Relaxed structures from a DFT study of interstitial Cu in AlF3 (R-3c)

They can include metastable forms and reference structures, such as a clean host or a free molecule. Learned potentials proposed many of the starting structures, and made any amorphous part.

A periodic cell (Al16CuF48, charge +2, net moment 1 μB), relaxed in DD-RSH-CAM:
65
Lattice="-4.884 -8.4593 0 -9.768 0 0 -4.884 -2.8198 -8.323" pbc="T T T"
Al -14.688 -11.268 -8.322
Al -12.212 -7.048 -8.294
F -14.353 -9.883 -7.272
F -9.472 -9.862 -7.304
F -16.014 -8.018 -7.302
F -11.126 -8.006 -7.3
F -13.582 -7.5 -7.283
F -8.677 -7.49 -7.266
F -6.984 -5.656 -7.315
F -11.917 -5.623 -7.308
F -13.602 -3.771 -7.265
F -8.73 -3.797 -7.269
F -11.154 -3.255 -7.301
F -6.275 -3.221 -7.279
Al -7.327 -4.254 -6.387
Al -14.671 -8.463 -6.263
Al -9.76 -8.478 -6.266
Al -12.199 -4.207 -6.267
F -10.87 -9.455 -5.219
F -15.734 -9.395 -5.205
F -13.303 -8.912 -5.211
F -8.426 -8.93 -5.197
F -10.085 -7.084 -5.208
F -14.959 -7.032 -5.195
F -13.24 -5.197 -5.217
F -8.339 -5.211 -5.167
F -10.805 -4.681 -5.223
F -5.981 -4.661 -5.177
F -12.482 -2.83 -5.194
F -7.632 -2.935 -5.048
Al -17.092 -9.866 -4.18
Al -12.224 -9.753 -4.165
Al -14.538 -5.669 -4.197
Al -9.851 -5.71 -4.19
Cu -7.286 -4.23 -3.549
F -9.317 -4.231 -3.165
F -11.875 -8.433 -3.109
F -7.039 -8.42 -3.143
F -13.611 -6.625 -3.094
F -8.707 -6.575 -3.118
F -11.167 -6.048 -3.108
F -6.364 -5.9 -3.139
F -4.625 -4.232 -3.145
F -6.292 -2.454 -3.135
F -11.105 -2.361 -3.137
F -8.658 -1.861 -3.1
F -3.807 -1.869 -3.119
Al -7.371 -7.108 -2.031
Al -12.214 -7.042 -2.045
Al -9.803 -2.771 -2.042
Al -4.816 -2.806 -2.037
F -5.948 -7.483 -1.08
F -7.629 -5.628 -1.074
F -10.836 -3.814 -1.086
F -5.982 -3.787 -1.103
F -8.39 -3.292 -1.089
F -5.196 -1.406 -1.056
F -13.271 -8.032 -1.044
F -8.411 -8.041 -1.013
F -10.833 -7.471 -1.043
F -12.54 -5.645 -1.04
F -3.497 -3.274 -1.021
F -10.082 -1.4 -1.008
Al -14.637 -8.437 -0.004
Al -12.201 -4.267 -0.01

A periodic cell (Al16CuF48, charge +1), relaxed in DD-RSH-CAM:
65
Lattice="-4.884 -8.4593 0 -9.768 0 0 -4.884 -2.8198 -8.323" pbc="T T T"
Al -12.21 -7.049 -8.305
F -14.361 -9.871 -7.29
F -9.477 -9.87 -7.292
F -16.02 -8.009 -7.295
F -11.127 -8.003 -7.305
F -13.579 -7.512 -7.306
F -8.693 -7.503 -7.294
F -11.928 -5.635 -7.303
F -7.041 -5.647 -7.279
F -13.578 -3.777 -7.293
F -8.695 -3.771 -7.283
F -11.136 -3.273 -7.295
F -6.244 -3.277 -7.283
Al -14.663 -8.464 -6.263
Al -9.759 -8.466 -6.263
Al -12.21 -4.218 -6.263
Al -7.327 -4.229 -6.282
F -15.728 -9.408 -5.212
F -10.851 -9.404 -5.219
F -13.295 -8.906 -5.218
F -8.407 -8.915 -5.213
F -10.057 -7.058 -5.221
F -14.931 -7.046 -5.223
F -13.279 -5.179 -5.219
F -8.401 -5.157 -5.174
F -10.85 -4.693 -5.22
F -5.985 -4.693 -5.173
F -12.495 -2.821 -5.215
F -7.595 -2.832 -5.178
Al -17.094 -9.869 -4.192
Al -12.215 -9.816 -4.19
Al -14.604 -5.662 -4.19
Al -9.812 -5.67 -4.19
F -11.926 -8.455 -3.126
F -7.044 -8.467 -3.134
F -13.569 -6.596 -3.129
F -8.675 -6.566 -3.132
F -11.138 -6.102 -3.129
F -6.245 -6.105 -3.133
F -9.49 -4.231 -3.13
Cu -7.326 -4.229 -3.134
F -4.63 -4.232 -3.129
F -11.136 -2.358 -3.136
F -6.244 -2.358 -3.133
F -8.675 -1.896 -3.133
F -3.8 -1.868 -3.136
Al -7.331 -7.102 -2.073
Al -12.21 -7.049 -2.071
Al -9.812 -2.79 -2.073
Al -4.837 -2.797 -2.073
F -12.497 -5.635 -1.053
F -7.592 -5.624 -1.089
F -5.984 -3.761 -1.087
F -8.402 -3.3 -1.088
F -13.29 -8.002 -1.049
F -8.41 -8.009 -1.041
F -10.843 -7.505 -1.049
F -5.966 -7.513 -1.044
F -10.85 -3.764 -1.042
F -3.511 -3.277 -1.041
F -10.057 -1.399 -1.045
F -5.163 -1.408 -1.046
Al -14.643 -8.453 0
Al -9.779 -8.454 0
Al -12.21 -4.241 0

A periodic cell (Al16CuF48, net moment 1 μB), relaxed in DD-RSH-CAM:
65
Lattice="-4.884 -8.4593 0 -9.768 0 0 -4.884 -2.8198 -8.323" pbc="T T T"
Al -12.21 -7.05 -8.311
F -14.375 -9.87 -7.292
F -9.479 -9.87 -7.292
F -16.019 -8.006 -7.293
F -11.125 -7.992 -7.285
F -13.571 -7.52 -7.287
F -8.688 -7.514 -7.295
F -11.939 -5.639 -7.284
F -7.054 -5.642 -7.3
F -13.571 -3.767 -7.293
F -8.686 -3.761 -7.301
F -11.136 -3.275 -7.295
F -6.241 -3.289 -7.303
Al -14.657 -8.462 -6.258
Al -9.763 -8.462 -6.258
Al -12.211 -4.224 -6.258
Al -7.327 -4.229 -6.275
F -8.451 -5.184 -5.271
F -5.936 -4.726 -5.273
F -7.59 -2.776 -5.273
F -15.735 -9.399 -5.209
F -10.858 -9.389 -5.234
F -13.299 -8.909 -5.216
F -8.411 -8.926 -5.211
F -10.053 -7.061 -5.216
F -14.911 -7.048 -5.238
F -13.277 -5.174 -5.213
F -10.859 -4.709 -5.237
F -12.483 -2.819 -5.213
Al -17.094 -9.869 -4.176
Al -12.214 -9.838 -4.187
Al -14.624 -5.652 -4.186
Al -9.794 -5.658 -4.186
F -7.074 -8.481 -3.117
F -11.959 -8.439 -3.144
F -13.541 -6.575 -3.144
F -8.696 -6.601 -3.131
F -6.152 -6.267 -3.134
F -11.136 -6.137 -3.147
F -9.679 -4.231 -3.13
Cu -7.326 -4.23 -3.131
F -4.589 -4.231 -3.13
F -11.135 -2.324 -3.118
F -6.151 -2.193 -3.131
F -8.697 -1.859 -3.133
F -3.773 -1.886 -3.12
Al -7.33 -7.081 -2.077
Al -12.211 -7.049 -2.087
Al -9.794 -2.801 -2.077
Al -4.856 -2.807 -2.077
F -13.294 -7.991 -1.05
F -10.851 -7.517 -1.052
F -12.483 -5.637 -1.054
F -8.415 -8.007 -1.047
F -5.975 -7.529 -1.028
F -7.59 -5.681 -0.992
F -10.858 -3.749 -1.026
F -5.936 -3.731 -0.989
F -8.452 -3.274 -0.991
F -3.509 -3.283 -1.048
F -10.053 -1.396 -1.049
F -5.144 -1.409 -1.028
Al -14.647 -8.457 -0.005
Al -9.773 -8.456 -0.005
Al -12.211 -4.235 -0.005

A periodic cell (Al16CuF48, charge -1), relaxed in DD-RSH-CAM:
65
Lattice="-4.884 -8.4593 0 -9.768 0 0 -4.884 -2.8198 -8.323" pbc="T T T"
Al -17.031 -7.035 -8.294
Al -12.21 -7.028 -8.316
F -14.463 -9.752 -7.381
F -7.162 -5.537 -7.402
F -13.482 -3.717 -7.381
F -9.475 -9.834 -7.319
F -11.117 -7.997 -7.3
F -8.702 -7.474 -7.29
F -11.872 -5.62 -7.307
F -13.541 -7.458 -7.239
F -8.617 -3.572 -7.235
F -11.058 -3.283 -7.218
F -6.155 -3.29 -7.22
F -15.985 -7.78 -7.094
Al -12.211 -4.195 -6.262
Al -14.63 -8.433 -6.204
Al -9.757 -8.441 -6.234
Al -7.296 -4.231 -6.209
F -13.464 -4.997 -5.412
F -13.259 -9.047 -5.285
F -8.509 -5.145 -5.265
F -15.709 -9.448 -5.209
F -10.807 -9.42 -5.197
F -8.377 -8.88 -5.218
F -10.082 -7.042 -5.199
F -6.036 -4.881 -5.244
F -12.501 -2.77 -5.218
F -14.932 -7.145 -5.066
F -10.946 -4.702 -5.13
F -7.505 -2.867 -5.101
Al -17.074 -9.85 -4.17
F -12.858 -6.737 -4.125
Al -14.401 -5.756 -4.066
Al -9.796 -5.625 -4.149
Al -7.302 -1.405 -4.141
F -4.67 -4.001 -3.376
F -8.712 -6.617 -3.169
F -6.389 -6.054 -3.151
F -11.904 -8.51 -3.102
F -7.004 -8.454 -3.132
F -9.429 -4.193 -3.139
F -11.141 -2.376 -3.122
F -8.713 -1.841 -3.133
F -3.788 -1.765 -3.101
F -6.269 -2.284 -3.01
F -11.001 -6.018 -2.949
Al -12.393 -6.95 -2.302
Al -7.37 -7.038 -2.118
Al -9.755 -2.807 -2.09
Al -4.847 -2.792 -2.12
Cu -4.604 -5.773 -1.578
F -3.474 -3.417 -1.161
F -13.31 -8.101 -1.096
F -8.435 -7.982 -1.089
F -10.892 -7.686 -1.109
F -5.919 -3.831 -1.069
F -6.056 -7.541 -0.984
F -7.635 -5.627 -1.022
F -10.781 -3.745 -1.012
F -8.366 -3.245 -1.05
F -10.094 -1.421 -1.044
F -5.04 -1.512 -0.924
F -12.159 -5.738 -0.736
Al -9.789 -8.422 -0.026
Al -9.749 -0.011 -0.022

A periodic cell (Al16CuF48, charge +3, net moment 2 μB), relaxed in HSE06:
65
Lattice="-4.884 -8.4593 0 -9.768 0 0 -4.884 -2.8198 -8.323" pbc="T T T"
Al -12.211 -7.049 -8.28
F -9.322 -9.848 -7.305
F -16.078 -8.153 -7.305
F -11.183 -8.123 -7.285
F -13.655 -7.403 -7.286
F -6.783 -5.666 -7.321
F -11.795 -5.623 -7.284
F -8.842 -3.982 -7.321
F -11.233 -3.149 -7.306
F -6.355 -3.042 -7.322
F -14.223 -9.927 -7.231
F -8.713 -7.354 -7.233
F -13.696 -3.869 -7.232
Al -7.327 -4.23 -6.577
Al -14.678 -8.463 -6.264
Al -9.752 -8.478 -6.264
Al -12.202 -4.206 -6.264
F -10.83 -9.579 -5.2
F -15.669 -9.468 -5.172
F -8.385 -8.835 -5.173
F -13.244 -8.747 -5.196
F -10.222 -7.095 -5.196
F -15.092 -6.978 -5.201
F -13.163 -5.305 -5.195
F -8.207 -5.308 -5.163
F -10.708 -4.588 -5.201
F -5.951 -4.452 -5.162
F -7.82 -2.926 -5.162
F -12.576 -2.843 -5.173
Al -2.443 -1.41 -4.158
Al -12.233 -9.678 -4.149
Al -9.923 -5.754 -4.149
Al -14.476 -5.715 -4.149
Cu -7.326 -4.229 -3.889
F -6.434 -5.767 -3.181
F -9.104 -4.235 -3.181
F -6.443 -2.688 -3.18
F -11.704 -8.431 -3.071
F -6.95 -8.413 -3.121
F -13.661 -6.798 -3.071
F -8.782 -6.671 -3.118
F -11.268 -5.921 -3.072
F -4.484 -4.27 -3.117
F -11.138 -2.464 -3.121
F -3.893 -1.813 -3.122
F -8.714 -1.748 -3.118
Al -7.39 -7.116 -1.996
Al -12.211 -7.05 -2.003
Al -4.794 -2.841 -1.995
Al -9.795 -2.731 -1.996
F -5.865 -7.348 -1.104
F -7.745 -5.63 -1.065
F -10.758 -3.936 -1.104
F -5.902 -3.891 -1.063
F -8.331 -3.166 -1.065
F -5.355 -1.404 -1.104
F -13.177 -8.17 -1.027
F -8.356 -8.169 -0.989
F -10.756 -7.326 -1.028
F -12.698 -5.651 -1.028
F -3.398 -3.15 -0.99
F -10.224 -1.367 -0.99
Al -9.835 -8.45 -0.011
Al -14.612 -8.406 -0.011
Al -12.185 -4.292 -0.011

A periodic cell (Al16CuF48, charge -1), relaxed in HSE06:
65
Lattice="-4.884 -8.4593 0 -9.768 0 0 -4.884 -2.8198 -8.323" pbc="T T T"
Al -17.031 -7.033 -8.287
Al -12.214 -7.023 -8.319
F -14.353 -9.75 -7.391
F -7.008 -5.531 -7.394
F -13.557 -3.822 -7.39
F -9.351 -9.827 -7.336
F -11.181 -8.098 -7.298
F -8.767 -7.358 -7.291
F -11.747 -5.611 -7.315
F -11.148 -3.153 -7.257
F -13.597 -7.343 -7.22
F -8.7 -3.704 -7.224
F -6.221 -3.175 -7.199
F -16.047 -7.874 -7.06
Al -12.204 -4.184 -6.274
Al -14.619 -8.43 -6.189
Al -9.76 -8.439 -6.237
Al -7.293 -4.238 -6.198
F -13.353 -5.138 -5.4
F -13.173 -8.976 -5.31
F -8.43 -5.293 -5.262
F -15.635 -9.546 -5.194
F -10.733 -9.549 -5.209
F -8.316 -8.766 -5.223
F -10.223 -7.047 -5.194
F -5.943 -4.769 -5.223
F -10.855 -4.581 -5.158
F -12.608 -2.745 -5.242
F -7.653 -2.884 -5.1
F -15.023 -7.137 -5.036
Al -7.309 -9.836 -4.165
Al -14.445 -5.725 -4.055
Al -9.793 -5.626 -4.148
Al -7.287 -1.421 -4.14
F -12.935 -6.882 -3.993
F -4.479 -3.912 -3.445
F -6.567 -5.924 -3.182
F -9.302 -4.188 -3.151
F -11.7 -8.557 -3.09
F -6.882 -8.441 -3.125
F -8.836 -6.758 -3.141
F -11.206 -2.478 -3.123
F -8.772 -1.727 -3.136
F -3.847 -1.618 -3.085
F -11.08 -5.864 -2.954
F -6.342 -2.444 -3.029
Al -12.32 -7.008 -2.259
Al -7.399 -7.025 -2.12
Al -9.756 -2.803 -2.095
Al -4.84 -2.793 -2.133
Cu -4.565 -5.804 -1.699
F -3.41 -3.31 -1.153
F -13.27 -8.197 -1.139
F -8.373 -8.104 -1.075
F -10.822 -7.569 -1.144
F -5.88 -3.917 -1.075
F -6.047 -7.444 -0.954
F -7.792 -5.624 -1.006
F -10.715 -3.852 -1.008
F -8.319 -3.134 -1.044
F -10.225 -1.415 -1.047
F -5.183 -1.514 -0.935
F -12.254 -5.781 -0.689
Al -14.649 -8.464 -0.028
Al -9.783 -8.427 -0.032

A periodic cell (Al16CuF48, charge -1), relaxed in DD-RSH-CAM:
65
Lattice="-4.884 -8.4593 0 -9.768 0 0 -4.884 -2.8198 -8.323" pbc="T T T"
Al -17.015 -7.02 -8.312
F -14.431 -9.797 -7.331
F -9.471 -9.849 -7.327
F -11.108 -7.992 -7.311
F -13.541 -7.485 -7.292
F -8.684 -7.492 -7.327
F -11.897 -5.623 -7.301
F -7.112 -5.569 -7.35
F -13.561 -3.758 -7.295
F -11.12 -3.275 -7.261
F -6.212 -3.26 -7.251
F -15.991 -7.862 -7.156
F -8.662 -3.652 -7.235
Al -9.745 -8.444 -6.254
Al -14.629 -8.424 -6.214
Al -12.216 -4.212 -6.242
Al -7.292 -4.218 -6.201
F -13.247 -8.993 -5.275
F -13.317 -5.108 -5.267
F -5.965 -4.765 -5.253
F -15.696 -9.431 -5.191
F -10.801 -9.415 -5.219
F -8.365 -8.888 -5.246
F -14.98 -7.061 -5.198
F -10.053 -7.034 -5.231
F -8.438 -5.166 -5.213
F -10.858 -4.671 -5.196
F -12.488 -2.782 -5.211
F -7.55 -2.829 -5.131
Al -17.073 -9.851 -4.178
Al -9.786 -5.626 -4.16
Al -12.174 -9.838 -4.141
Al -14.495 -5.742 -4.004
F -13.151 -6.947 -3.866
F -4.646 -3.986 -3.376
F -6.423 -6.097 -3.261
F -11.793 -8.526 -3.076
F -7.032 -8.456 -3.139
F -8.758 -6.617 -3.121
F -11.1 -6.031 -3.087
F -9.449 -4.198 -3.134
F -11.139 -2.364 -3.118
F -8.708 -1.814 -3.135
F -3.8 -1.752 -3.125
F -6.276 -2.323 -3.046
Al -12.376 -6.975 -2.198
Al -7.365 -7.045 -2.123
Al -9.742 -2.795 -2.1
Al -4.844 -2.776 -2.128
Cu -4.635 -5.711 -1.47
F -13.269 -8.145 -1.064
F -8.435 -7.965 -1.061
F -10.874 -7.624 -1.095
F -7.582 -5.614 -1.063
F -3.447 -3.331 -1.142
F -8.35 -3.244 -1.073
F -6.066 -7.592 -1.009
F -5.91 -3.765 -1.045
F -10.76 -3.72 -1.006
F -5.07 -1.465 -0.972
F -10.073 -1.429 -1.032
F -12.092 -5.7 -0.828
Al -9.794 -8.426 -0.017
Al -7.316 -4.2 -0.01
Al -9.76 -0.022 -0.014

A periodic cell (Al16CuF48, charge +2, atomic moments summing to 1 μB), relaxed in r2SCAN:
65
Lattice="-4.884 -8.4593 0 -9.768 0 0 -4.884 -2.8198 -8.323" pbc="T T T"
Al -19.505 -11.254 -8.319
Al -12.207 -7.05 -8.302
F -14.216 -9.887 -7.269
F -9.308 -9.865 -7.297
F -16.09 -8.136 -7.298
F -11.188 -8.135 -7.311
F -13.651 -7.384 -7.301
F -8.751 -7.363 -7.274
F -11.78 -5.629 -7.297
F -6.855 -5.643 -7.28
F -13.671 -3.9 -7.263
F -8.814 -3.925 -7.304
F -11.222 -3.137 -7.292
F -6.32 -3.118 -7.281
Al -7.355 -4.213 -6.399
Al -14.669 -8.457 -6.27
Al -9.752 -8.479 -6.272
Al -12.205 -4.213 -6.264
F -15.654 -9.511 -5.2
F -10.787 -9.549 -5.217
F -8.347 -8.8 -5.197
F -13.231 -8.747 -5.215
F -10.233 -7.089 -5.225
F -15.084 -7.011 -5.222
F -13.199 -5.307 -5.215
F -8.326 -5.282 -5.183
F -10.757 -4.569 -5.2
F -12.621 -2.833 -5.196
F -7.769 -2.844 -5.181
F -5.988 -4.522 -5.066
Al -17.089 -9.873 -4.181
Al -12.221 -9.748 -4.191
Al -14.536 -5.702 -4.159
Al -9.867 -5.731 -4.196
Cu -7.331 -4.256 -3.594
F -6.909 -8.463 -3.119
F -11.744 -8.438 -3.11
F -13.637 -6.766 -3.098
F -8.751 -6.685 -3.138
F -6.331 -5.963 -3.12
F -11.229 -5.942 -3.106
F -4.491 -4.253 -3.115
F -9.213 -4.241 -3.12
F -11.166 -2.494 -3.138
F -6.358 -2.525 -3.141
F -8.736 -1.762 -3.136
F -3.873 -1.768 -3.126
Al -7.349 -7.125 -2.031
Al -12.202 -7.05 -2.036
Al -4.82 -2.804 -2.038
Al -9.801 -2.747 -2.026
F -7.74 -5.625 -1.093
F -10.763 -3.9 -1.06
F -5.912 -3.885 -1.089
F -8.32 -3.162 -1.084
F -5.334 -1.399 -1.066
F -13.187 -8.154 -1.032
F -8.35 -8.161 -1.023
F -5.879 -7.379 -1.049
F -10.757 -7.347 -1.041
F -12.661 -5.638 -1.041
F -3.418 -3.143 -1.018
F -10.216 -1.378 -1.013
Al -9.808 -8.445 -0.005
Al -12.2 -4.254 -0.003

A periodic cell (Al16CuF48, atomic moments summing to 0.6 μB), relaxed in r2SCAN:
65
Lattice="-4.884 -8.4593 0 -9.768 0 0 -4.884 -2.8198 -8.323" pbc="T T T"
Al -17.059 -7.017 -8.294
Al -12.257 -7.035 -8.294
Al -14.641 -2.868 -8.293
Al -9.768 -2.82 -8.3
F -14.227 -9.865 -7.271
F -13.673 -7.377 -7.264
F -6.879 -5.616 -7.268
F -13.638 -3.923 -7.263
F -8.758 -3.895 -7.27
F -11.205 -3.157 -7.27
F -9.345 -9.923 -7.214
F -16.081 -8.105 -7.238
F -11.248 -8.094 -7.212
F -8.712 -7.363 -7.213
F -11.802 -5.64 -7.245
F -6.306 -3.169 -7.24
Al -14.653 -8.464 -6.219
Al -9.769 -8.46 -6.221
Al -12.206 -4.229 -6.22
Al -7.33 -4.226 -6.221
F -15.652 -9.546 -5.19
F -10.78 -9.533 -5.193
F -13.216 -8.794 -5.191
F -8.332 -8.8 -5.194
F -15.076 -7.056 -5.185
F -10.191 -7.044 -5.197
F -13.217 -5.299 -5.189
F -8.333 -5.306 -5.192
F -10.768 -4.553 -5.193
F -5.897 -4.568 -5.19
F -12.638 -2.82 -5.191
F -7.769 -2.821 -5.19
Al -9.771 -5.635 -4.163
Al -4.884 -5.64 -4.161
Al -12.205 -1.411 -4.162
Al -7.33 -1.414 -4.162
F -13.596 -6.736 -3.168
F -6.364 -6.006 -3.17
F -4.463 -4.175 -3.17
F -11.762 -8.483 -3.115
F -6.919 -8.458 -3.139
F -8.788 -6.72 -3.119
F -11.198 -5.992 -3.143
F -9.342 -4.232 -3.113
F -11.205 -2.482 -3.112
F -6.307 -2.472 -3.142
F -8.758 -1.745 -3.112
F -3.87 -1.717 -3.12
Al -12.174 -7.083 -2.089
Al -7.373 -7.065 -2.088
Al -9.769 -2.82 -2.082
Al -4.873 -2.772 -2.09
F -13.204 -8.148 -1.029
F -8.367 -8.129 -1.044
F -6.003 -7.581 -1.029
F -10.754 -7.412 -1.045
F -12.414 -5.641 -1.029
F -7.779 -5.64 -1.03
Cu -4.885 -5.64 -1.031
F -10.756 -3.869 -1.016
F -6.004 -3.7 -1.032
F -8.368 -3.152 -1.016
F -3.436 -3.133 -1.031
F -10.182 -1.441 -1.017
F -5.299 -1.382 -1.041
